Crystal record: NiPtCu12 (P-1)

NiPtCu12 was modelled from NiCu6 (C2/m; itself made from Cu by substitution) by replacing 50% of the Ni by Pt in an ordered pattern.

How was it computed?
We optimised the atoms and lattice with plane-wave r2SCAN, keeping the symmetry. For comparison we relaxed it with the hybrid HSE06.

Computing times, on virtual CPUs of a shared AMD EPYC server
Method | k-points | One run
r2SCAN | 8×8×5 | 2.8 min on 2 CPUs
r2SCAN+rVV10 | 8×8×5 | 1.7 min on 2 CPUs
HSE06 | 8×8×5 | 87 s on 16 CPUs
HSE12s | 8×8×5 | 1.8 min on 16 CPUs
One run is the wall time to compute the 14-atom cell from scratch, at fixed geometry with those k-points, plus any analysis of its bands, orbitals and charges, which differs between methods.

The properties listed below are for a state with no moment on Ni. HSE06 tends to make a metal's bands too wide and its moments too large, so a GGA is often nearer to measurement. The density of states is a broadened average over interpolated bands, and can be 20% or more from the value at the Fermi level itself.

Where are the atoms?
{"space_group": "P-1 (No. 2)", "abc_angstrom": [4.406, 5.137, 8.003], "angles": [71.38, 89.52, 73.18], "sites": [["Pt", "1g", 0, 0.5, 0.5], ["Ni", "1b", 0, 0, 0.5], ["Cu", "2i", 0.425, 0.7237, 0.3513], ["Cu", "2i", 0.4349, 0.2097, 0.3556], ["Cu", "2i", 0.8581, 0.4249, 0.2113], ["Cu", "2i", 0.1429, 0.0646, 0.7902], ["Cu", "2i", 0.2863, 0.6418, 0.0713], ["Cu", "2i", 0.2864, 0.1455, 0.0687]]}

What does the calculation predict?
Formation energy (eV/atom): r2SCAN gives −0.030, HSE06 gives −0.029
Volume per atom (Å³): r2SCAN gives 11.68, HSE06 gives 12.12
Density of states within 0.4 eV of E_F (states/eV per atom): r2SCAN gives 0.40, HSE06 gives 0.27

It has no band gap in r2SCAN. It has none in HSE06 or HSE12s either. The tight-binding model GFN1-xTB disagrees on the volume per atom, giving 13.99 Å³.

What is known of its stability?
At 0 K, PBEsol in a DFT program finds no imaginary vibration at the zone centre. Its r2SCAN energy of mixing from NiCu6 and PtCu6 in the C2/m structure is −6 meV/atom.